Relaxed structures: InGeP

Biaxial strain was applied to InGeP in the (0001) plane. Positive strain is tensile. Indices refer to the conventional cell of the ordered crystal (P3m1). The atoms and the rest of the lattice relaxed, so that the only stress is the imposed one.

InGeP (P3m1), relaxed in HSE06 (VASP):
{"group": "P3m1", "cell": {"a": 4.112, "c": 10.153}, "sites": [["Ge", "1a", 0, 0, 0.7292], ["Ge", "1c", "2/3", "1/3", 0.6509], ["In", "1a", 0, 0, 0.9908], ["In", "1b", "1/3", "2/3", 0.3305], ["P", "1b", "1/3", "2/3", 0.0817], ["P", "1c", "2/3", "1/3", 0.4194]]}

InGeP (P3m1), relaxed in SG4 (VASP):
{"group": "P3m1", "cell": {"a": 4.093, "c": 10.105}, "sites": [["Ge", "1a", 0, 0, 0.7294], ["Ge", "1c", "2/3", "1/3", 0.6515], ["In", "1a", 0, 0, 0.9905], ["In", "1b", "1/3", "2/3", 0.3305], ["P", "1b", "1/3", "2/3", 0.0814], ["P", "1c", "2/3", "1/3", 0.4193]]}

InGeP (P3m1), relaxed in PBEsol+D3(BJ) (GPAW):
{"group": "P3m1", "cell": {"a": 4.063, "c": 10.033}, "sites": [["Ge", "1a", 0, 0, 0.7303], ["Ge", "1c", "2/3", "1/3", 0.6521], ["In", "1a", 0, 0, 0.9904], ["In", "1b", "1/3", "2/3", 0.3301], ["P", "1b", "1/3", "2/3", 0.0811], ["P", "1c", "2/3", "1/3", 0.4186]]}

InGeP (P3m1), relaxed in r2SCAN+D3(BJ) (GPAW):
{"group": "P3m1", "cell": {"a": 4.096, "c": 10.117}, "sites": [["Ge", "1a", 0, 0, 0.7296], ["Ge", "1c", "2/3", "1/3", 0.6518], ["In", "1a", 0, 0, 0.9901], ["In", "1b", "1/3", "2/3", 0.3303], ["P", "1b", "1/3", "2/3", 0.0814], ["P", "1c", "2/3", "1/3", 0.4194]]}

InGeP (P3m1), -1.5% biaxial strain in the (0001) plane, relaxed in HSE06 (VASP):
{"group": "P3m1", "cell": {"a": 4.05, "c": 10.227}, "sites": [["Ge", "1a", 0, 0, 0.7297], ["Ge", "1c", "2/3", "1/3", 0.6504], ["In", "1a", 0, 0, 0.9892], ["In", "1b", "1/3", "2/3", 0.3294], ["P", "1b", "1/3", "2/3", 0.0829], ["P", "1c", "2/3", "1/3", 0.421]]}

InGeP (P3m1), -1.5% biaxial strain in the (0001) plane, relaxed in PBEsol (VASP):
{"group": "P3m1", "cell": {"a": 4.041, "c": 10.193}, "sites": [["Ge", "1a", 0, 0, 0.7303], ["Ge", "1c", "2/3", "1/3", 0.651], ["In", "1a", 0, 0, 0.989], ["In", "1b", "1/3", "2/3", 0.3292], ["P", "1b", "1/3", "2/3", 0.0825], ["P", "1c", "2/3", "1/3", 0.4207]]}

InGeP (P3m1), -1.5% biaxial strain in the (0001) plane, relaxed in r2SCAN (VASP):
{"group": "P3m1", "cell": {"a": 4.053, "c": 10.229}, "sites": [["Ge", "1a", 0, 0, 0.7299], ["Ge", "1c", "2/3", "1/3", 0.6508], ["In", "1a", 0, 0, 0.9888], ["In", "1b", "1/3", "2/3", 0.3294], ["P", "1b", "1/3", "2/3", 0.0827], ["P", "1c", "2/3", "1/3", 0.4211]]}

InGeP (P3m1), -1.5% biaxial strain in the (0001) plane, relaxed in SG4 (VASP):
{"group": "P3m1", "cell": {"a": 4.032, "c": 10.185}, "sites": [["Ge", "1a", 0, 0, 0.73], ["Ge", "1c", "2/3", "1/3", 0.6509], ["In", "1a", 0, 0, 0.9887], ["In", "1b", "1/3", "2/3", 0.3292], ["P", "1b", "1/3", "2/3", 0.0827], ["P", "1c", "2/3", "1/3", 0.4211]]}

InGeP (P3m1), -1.5% biaxial strain in the (0001) plane, relaxed in PBEsol+D3(BJ) (GPAW):
{"group": "P3m1", "cell": {"a": 4.003, "c": 10.114}, "sites": [["Ge", "1a", 0, 0, 0.731], ["Ge", "1c", "2/3", "1/3", 0.6514], ["In", "1a", 0, 0, 0.9886], ["In", "1b", "1/3", "2/3", 0.3287], ["P", "1b", "1/3", "2/3", 0.0824], ["P", "1c", "2/3", "1/3", 0.4204]]}

InGeP (P3m1), -0.75% biaxial strain in the (0001) plane, relaxed in HSE06 (VASP):
{"group": "P3m1", "cell": {"a": 4.081, "c": 10.191}, "sites": [["Ge", "1a", 0, 0, 0.7294], ["Ge", "1c", "2/3", "1/3", 0.6507], ["In", "1a", 0, 0, 0.99], ["In", "1b", "1/3", "2/3", 0.33], ["P", "1b", "1/3", "2/3", 0.0823], ["P", "1c", "2/3", "1/3", 0.4202]]}

InGeP (P3m1), -0.75% biaxial strain in the (0001) plane, relaxed in PBEsol (VASP):
{"group": "P3m1", "cell": {"a": 4.072, "c": 10.155}, "sites": [["Ge", "1a", 0, 0, 0.73], ["Ge", "1c", "2/3", "1/3", 0.6513], ["In", "1a", 0, 0, 0.9898], ["In", "1b", "1/3", "2/3", 0.3298], ["P", "1b", "1/3", "2/3", 0.0818], ["P", "1c", "2/3", "1/3", 0.4198]]}

InGeP (P3m1), -0.75% biaxial strain in the (0001) plane, relaxed in r2SCAN (VASP):
{"group": "P3m1", "cell": {"a": 4.084, "c": 10.193}, "sites": [["Ge", "1a", 0, 0, 0.7296], ["Ge", "1c", "2/3", "1/3", 0.651], ["In", "1a", 0, 0, 0.9897], ["In", "1b", "1/3", "2/3", 0.33], ["P", "1b", "1/3", "2/3", 0.0821], ["P", "1c", "2/3", "1/3", 0.4203]]}

InGeP (P3m1), -0.75% biaxial strain in the (0001) plane, relaxed in SG4 (VASP):
{"group": "P3m1", "cell": {"a": 4.062, "c": 10.144}, "sites": [["Ge", "1a", 0, 0, 0.7297], ["Ge", "1c", "2/3", "1/3", 0.6512], ["In", "1a", 0, 0, 0.9896], ["In", "1b", "1/3", "2/3", 0.3298], ["P", "1b", "1/3", "2/3", 0.0821], ["P", "1c", "2/3", "1/3", 0.4202]]}

InGeP (P3m1), -0.75% biaxial strain in the (0001) plane, relaxed in PBEsol+D3(BJ) (GPAW):
{"group": "P3m1", "cell": {"a": 4.033, "c": 10.072}, "sites": [["Ge", "1a", 0, 0, 0.7306], ["Ge", "1c", "2/3", "1/3", 0.6518], ["In", "1a", 0, 0, 0.9895], ["In", "1b", "1/3", "2/3", 0.3294], ["P", "1b", "1/3", "2/3", 0.0818], ["P", "1c", "2/3", "1/3", 0.4195]]}

InGeP (P3m1), +0.75% biaxial strain in the (0001) plane, relaxed in HSE06 (VASP):
{"group": "P3m1", "cell": {"a": 4.142, "c": 10.124}, "sites": [["Ge", "1a", 0, 0, 0.7289], ["Ge", "1c", "2/3", "1/3", 0.6511], ["In", "1a", 0, 0, 0.9916], ["In", "1b", "1/3", "2/3", 0.331], ["P", "1b", "1/3", "2/3", 0.0812], ["P", "1c", "2/3", "1/3", 0.4187]]}

InGeP (P3m1), +0.75% biaxial strain in the (0001) plane, relaxed in PBEsol (VASP):
{"group": "P3m1", "cell": {"a": 4.134, "c": 10.083}, "sites": [["Ge", "1a", 0, 0, 0.7293], ["Ge", "1c", "2/3", "1/3", 0.6519], ["In", "1a", 0, 0, 0.9914], ["In", "1b", "1/3", "2/3", 0.3309], ["P", "1b", "1/3", "2/3", 0.0806], ["P", "1c", "2/3", "1/3", 0.4183]]}

InGeP (P3m1), +0.75% biaxial strain in the (0001) plane, relaxed in r2SCAN (VASP):
{"group": "P3m1", "cell": {"a": 4.145, "c": 10.124}, "sites": [["Ge", "1a", 0, 0, 0.7291], ["Ge", "1c", "2/3", "1/3", 0.6515], ["In", "1a", 0, 0, 0.9913], ["In", "1b", "1/3", "2/3", 0.3311], ["P", "1b", "1/3", "2/3", 0.081], ["P", "1c", "2/3", "1/3", 0.4187]]}

InGeP (P3m1), +0.75% biaxial strain in the (0001) plane, relaxed in SG4 (VASP):
{"group": "P3m1", "cell": {"a": 4.124, "c": 10.066}, "sites": [["Ge", "1a", 0, 0, 0.729], ["Ge", "1c", "2/3", "1/3", 0.6519], ["In", "1a", 0, 0, 0.9914], ["In", "1b", "1/3", "2/3", 0.3311], ["P", "1b", "1/3", "2/3", 0.0808], ["P", "1c", "2/3", "1/3", 0.4185]]}

InGeP (P3m1), +0.75% biaxial strain in the (0001) plane, relaxed in PBEsol+D3(BJ) (GPAW):
{"group": "P3m1", "cell": {"a": 4.094, "c": 9.994}, "sites": [["Ge", "1a", 0, 0, 0.7299], ["Ge", "1c", "2/3", "1/3", 0.6525], ["In", "1a", 0, 0, 0.9913], ["In", "1b", "1/3", "2/3", 0.3307], ["P", "1b", "1/3", "2/3", 0.0804], ["P", "1c", "2/3", "1/3", 0.4177]]}

InGeP (P3m1), +1.5% biaxial strain in the (0001) plane, relaxed in HSE06 (VASP):
{"group": "P3m1", "cell": {"a": 4.173, "c": 10.094}, "sites": [["Ge", "1a", 0, 0, 0.7288], ["Ge", "1c", "2/3", "1/3", 0.6512], ["In", "1a", 0, 0, 0.9924], ["In", "1b", "1/3", "2/3", 0.3315], ["P", "1b", "1/3", "2/3", 0.0807], ["P", "1c", "2/3", "1/3", 0.418]]}

InGeP (P3m1), +1.5% biaxial strain in the (0001) plane, relaxed in PBEsol (VASP):
{"group": "P3m1", "cell": {"a": 4.165, "c": 10.045}, "sites": [["Ge", "1a", 0, 0, 0.729], ["Ge", "1c", "2/3", "1/3", 0.6523], ["In", "1a", 0, 0, 0.9923], ["In", "1b", "1/3", "2/3", 0.3315], ["P", "1b", "1/3", "2/3", 0.08], ["P", "1c", "2/3", "1/3", 0.4175]]}

InGeP (P3m1), +1.5% biaxial strain in the (0001) plane, relaxed in r2SCAN (VASP):
{"group": "P3m1", "cell": {"a": 4.176, "c": 10.09}, "sites": [["Ge", "1a", 0, 0, 0.7288], ["Ge", "1c", "2/3", "1/3", 0.6518], ["In", "1a", 0, 0, 0.9921], ["In", "1b", "1/3", "2/3", 0.3316], ["P", "1b", "1/3", "2/3", 0.0804], ["P", "1c", "2/3", "1/3", 0.4179]]}

InGeP (P3m1), +1.5% biaxial strain in the (0001) plane, relaxed in SG4 (VASP):
{"group": "P3m1", "cell": {"a": 4.155, "c": 10.027}, "sites": [["Ge", "1a", 0, 0, 0.7286], ["Ge", "1c", "2/3", "1/3", 0.6522], ["In", "1a", 0, 0, 0.9922], ["In", "1b", "1/3", "2/3", 0.3317], ["P", "1b", "1/3", "2/3", 0.0801], ["P", "1c", "2/3", "1/3", 0.4176]]}

InGeP (P3m1), +1.5% biaxial strain in the (0001) plane, relaxed in PBEsol+D3(BJ) (GPAW):
{"group": "P3m1", "cell": {"a": 4.124, "c": 9.954}, "sites": [["Ge", "1a", 0, 0, 0.7295], ["Ge", "1c", "2/3", "1/3", 0.6529], ["In", "1a", 0, 0, 0.9922], ["In", "1b", "1/3", "2/3", 0.3314], ["P", "1b", "1/3", "2/3", 0.0798], ["P", "1c", "2/3", "1/3", 0.4169]]}

InGeP (P3m1), +1.5% biaxial strain in the (0001) plane, relaxed in r2SCAN+D3(BJ) (GPAW):
{"group": "P3m1", "cell": {"a": 4.157, "c": 10.047}, "sites": [["Ge", "1a", 0, 0, 0.7291], ["Ge", "1c", "2/3", "1/3", 0.6523], ["In", "1a", 0, 0, 0.9918], ["In", "1b", "1/3", "2/3", 0.3315], ["P", "1b", "1/3", "2/3", 0.0802], ["P", "1c", "2/3", "1/3", 0.4178]]}

InGeP (P3m1), +1.5% biaxial strain in the (0001) plane, other dimensions held, relaxed in HSE06 (VASP):
{"group": "P3m1", "cell": {"a": 4.173, "c": 10.153}, "sites": [["Ge", "1a", 0, 0, 0.7289], ["Ge", "1c", "2/3", "1/3", 0.6508], ["In", "1a", 0, 0, 0.9921], ["In", "1b", "1/3", "2/3", 0.3313], ["P", "1b", "1/3", "2/3", 0.0811], ["P", "1c", "2/3", "1/3", 0.4183]]}

InGeP (P3m1), +1.5% biaxial strain in the (0001) plane, other dimensions held, relaxed in PBEsol (VASP):
{"group": "P3m1", "cell": {"a": 4.165, "c": 10.117}, "sites": [["Ge", "1a", 0, 0, 0.7292], ["Ge", "1c", "2/3", "1/3", 0.6517], ["In", "1a", 0, 0, 0.992], ["In", "1b", "1/3", "2/3", 0.3312], ["P", "1b", "1/3", "2/3", 0.0805], ["P", "1c", "2/3", "1/3", 0.418]]}

InGeP (P3m1), +1.5% biaxial strain in the (0001) plane, other dimensions held, relaxed in r2SCAN (VASP):
{"group": "P3m1", "cell": {"a": 4.176, "c": 10.159}, "sites": [["Ge", "1a", 0, 0, 0.729], ["Ge", "1c", "2/3", "1/3", 0.6513], ["In", "1a", 0, 0, 0.9918], ["In", "1b", "1/3", "2/3", 0.3313], ["P", "1b", "1/3", "2/3", 0.0809], ["P", "1c", "2/3", "1/3", 0.4183]]}

InGeP (P3m1), +1.5% biaxial strain in the (0001) plane, other dimensions held, relaxed in SG4 (VASP):
{"group": "P3m1", "cell": {"a": 4.155, "c": 10.105}, "sites": [["Ge", "1a", 0, 0, 0.7289], ["Ge", "1c", "2/3", "1/3", 0.6516], ["In", "1a", 0, 0, 0.9919], ["In", "1b", "1/3", "2/3", 0.3313], ["P", "1b", "1/3", "2/3", 0.0807], ["P", "1c", "2/3", "1/3", 0.4182]]}

InGeP (P3m1), +1.5% biaxial strain in the (0001) plane, other dimensions held, relaxed in PBEsol+D3(BJ) (GPAW):
{"group": "P3m1", "cell": {"a": 4.124, "c": 10.033}, "sites": [["Ge", "1a", 0, 0, 0.7298], ["Ge", "1c", "2/3", "1/3", 0.6523], ["In", "1a", 0, 0, 0.9918], ["In", "1b", "1/3", "2/3", 0.3309], ["P", "1b", "1/3", "2/3", 0.0803], ["P", "1c", "2/3", "1/3", 0.4174]]}
